Relaxed structures: IrAuAg2

In IrAuAg2, every Ir atom was replaced by Co, Zn or Ru. Each began in the structure of IrAuAg2, and the atoms and the lattice relaxed within its symmetry.

CoAuAg2 (Pmm2), spin-polarized, relaxed in PBE (VASP):
{"group": "Pmm2", "cell": {"a": 2.799, "b": 4.627, "c": 5.028}, "sites": [["Ag", "1a", 0, 0, 0.6649], ["Ag", "1d", 0.5, 0.5, 0.4994], ["Au", "1b", 0, 0.5, 0.0139], ["Co", "1c", 0.5, 0, 0.1551]]}

CoAuAg2 (Pmm2), held on the lattice of IrAuAg2, spin-polarized, relaxed in PBE (VASP):
{"group": "Pmm2", "cell": {"a": 2.835, "b": 4.81, "c": 4.94}, "sites": [["Ag", "1a", 0, 0, 0.6571], ["Ag", "1d", 0.5, 0.5, 0.5085], ["Au", "1b", 0, 0.5, 0.0185], ["Co", "1c", 0.5, 0, 0.1492]]}
